Relaxed structures: Ta3V

Films of Ta3V with (110) faces were cut to different thicknesses. Each has the bulk's composition, and bare surfaces. The in-plane lattice was held at the bulk's, and all atoms relaxed.

Ta3V (Fm-3m), relaxed in r2SCAN (VASP):
{"group": "Fm-3m", "cell": {"a": 6.477}, "sites": [["Ta", "4a", 0, 0, 0], ["Ta", "8c", 0.25, 0.25, 0.25], ["V", "4b", 0, 0, 0.5]]}

The (110) surface of Ta3V (Fm-3m), 4.5 Å film, relaxed in r2SCAN (VASP):
8
Lattice="4.58 0 0 0 6.4771 0 0 0 15.2723" pbc="T T F"
Ta 0 1.561 6.537
Ta 2.29 3.239 6.543
Ta 0 4.916 6.537
V 2.29 0 6.796
V 0 3.239 8.477
Ta 0 0 8.729
Ta 2.29 1.678 8.735
Ta 2.29 4.799 8.735

The (110) surface of Ta3V (Fm-3m), 4.5 Å film, relaxed in PBEsol (VASP):
8
Lattice="4.5418 0 0 0 6.423 0 0 0 15.2723" pbc="T T F"
Ta 0 1.551 6.547
Ta 2.271 3.212 6.539
Ta 0 4.872 6.547
V 2.271 0 6.785
V 0 3.212 8.488
Ta 0 0 8.733
Ta 2.271 1.661 8.726
Ta 2.271 4.762 8.726

The (110) surface of Ta3V (Fm-3m), 4.5 Å film, relaxed in LDA (SIESTA):
8
Lattice="4.5 0 0 0 6.3639 0 0 0 15.2723" pbc="T T F"
Ta 2.25 3.182 6.544
Ta 0 1.55 6.574
Ta 0 4.814 6.574
V 2.25 0 6.767
V 0 3.182 8.506
Ta 0 0 8.728
Ta 2.25 1.632 8.699
Ta 2.25 4.732 8.699

The (110) surface of Ta3V (Fm-3m), 6.8 Å film, relaxed in r2SCAN (VASP):
12
Lattice="4.58 0 0 0 6.4771 0 0 0 17.5446" pbc="T T F"
Ta 2.29 3.239 6.511
Ta 0 1.627 6.55
Ta 0 4.85 6.55
V 2.29 0 6.665
Ta 0 0 8.772
Ta 2.29 1.639 8.772
V 0 3.239 8.772
Ta 2.29 4.838 8.772
V 2.29 0 10.88
Ta 0 1.627 10.994
Ta 2.29 3.239 11.033
Ta 0 4.85 10.994

The (110) surface of Ta3V (Fm-3m), 6.8 Å film, relaxed in PBEsol (VASP):
12
Lattice="4.5418 0 0 0 6.423 0 0 0 17.5446" pbc="T T F"
Ta 2.271 3.212 6.529
Ta 0 1.608 6.558
Ta 0 4.815 6.558
V 2.271 0 6.67
Ta 0 0 8.772
Ta 2.271 1.622 8.772
V 0 3.212 8.772
Ta 2.271 4.801 8.772
V 2.271 0 10.875
Ta 0 1.608 10.987
Ta 2.271 3.212 11.015
Ta 0 4.815 10.987

The (110) surface of Ta3V (Fm-3m), 6.8 Å film, relaxed in LDA (SIESTA):
12
Lattice="4.5 0 0 0 6.3639 0 0 0 17.5446" pbc="T T F"
Ta 0 1.594 6.582
Ta 2.25 3.182 6.551
Ta 0 4.77 6.582
V 2.25 0 6.676
Ta 0 0 8.772
Ta 2.25 1.605 8.772
V 0 3.182 8.772
Ta 2.25 4.758 8.772
V 2.25 0 10.869
Ta 0 1.594 10.963
Ta 2.25 3.182 10.993
Ta 0 4.77 10.963

The (110) surface of Ta3V (Fm-3m), 9.1 Å film, relaxed in r2SCAN (VASP):
16
Lattice="4.58 0 0 0 6.4771 0 0 0 19.8169" pbc="T T F"
Ta 2.29 3.239 6.512
Ta 0 1.624 6.585
Ta 0 4.853 6.585
V 2.29 0 6.676
V 0 3.239 8.744
Ta 0 0 8.777
Ta 2.29 1.629 8.756
Ta 2.29 4.848 8.756
Ta 2.29 3.239 11.04
V 2.29 0 11.072
Ta 0 1.61 11.061
Ta 0 4.867 11.061
V 0 3.239 13.141
Ta 2.29 1.615 13.232
Ta 2.29 4.862 13.232
Ta 0 0 13.305

The (110) surface of Ta3V (Fm-3m), 9.1 Å film, relaxed in PBEsol (VASP):
16
Lattice="4.5418 0 0 0 6.423 0 0 0 19.8169" pbc="T T F"
Ta 2.271 3.212 6.533
Ta 0 1.606 6.599
Ta 0 4.817 6.599
V 2.271 0 6.694
V 0 3.212 8.747
Ta 0 0 8.788
Ta 2.271 1.616 8.763
Ta 2.271 4.807 8.763
Ta 2.271 3.212 11.029
V 2.271 0 11.069
Ta 0 1.596 11.054
Ta 0 4.827 11.054
V 0 3.212 13.123
Ta 2.271 1.605 13.218
Ta 2.271 4.818 13.218
Ta 0 0 13.284

The (110) surface of Ta3V (Fm-3m), 9.1 Å film, relaxed in LDA (SIESTA):
16
Lattice="4.5 0 0 0 6.3639 0 0 0 19.8169" pbc="T T F"
Ta 0 1.59 6.624
Ta 2.25 3.182 6.576
Ta 0 4.774 6.624
V 2.25 0 6.716
V 0 3.182 8.745
Ta 0 0 8.794
Ta 2.25 1.6 8.774
Ta 2.25 4.764 8.774
Ta 0 1.582 11.043
Ta 2.25 3.182 11.023
Ta 0 4.782 11.043
V 2.25 0 11.072
V 0 3.182 13.101
Ta 0 0 13.241
Ta 2.25 1.592 13.193
Ta 2.25 4.772 13.193
